Relaxed structures: TiGeSi

Films of TiGeSi with (001) faces were cut to different thicknesses. Each has the bulk's composition, and bare surfaces. Indices refer to the conventional cell of the ordered crystal (C2/c). The in-plane lattice was held at the bulk's, and all atoms relaxed.

The (001) surface of TiGeSi (C2/c), 4.3 Å film, relaxed in PBEsol (GPAW):
6
Lattice="4.8427 0 0 -2.387 4.2135 0 0 0 15.1548" pbc="T T F"
Ge 3.043 1.565 6.376
Si 0.614 0.532 6.492
Ti 0.631 3.155 6.723
Ti 3.049 3.158 8.432
Si 0.61 1.568 8.662
Ge 3.023 0.535 8.779
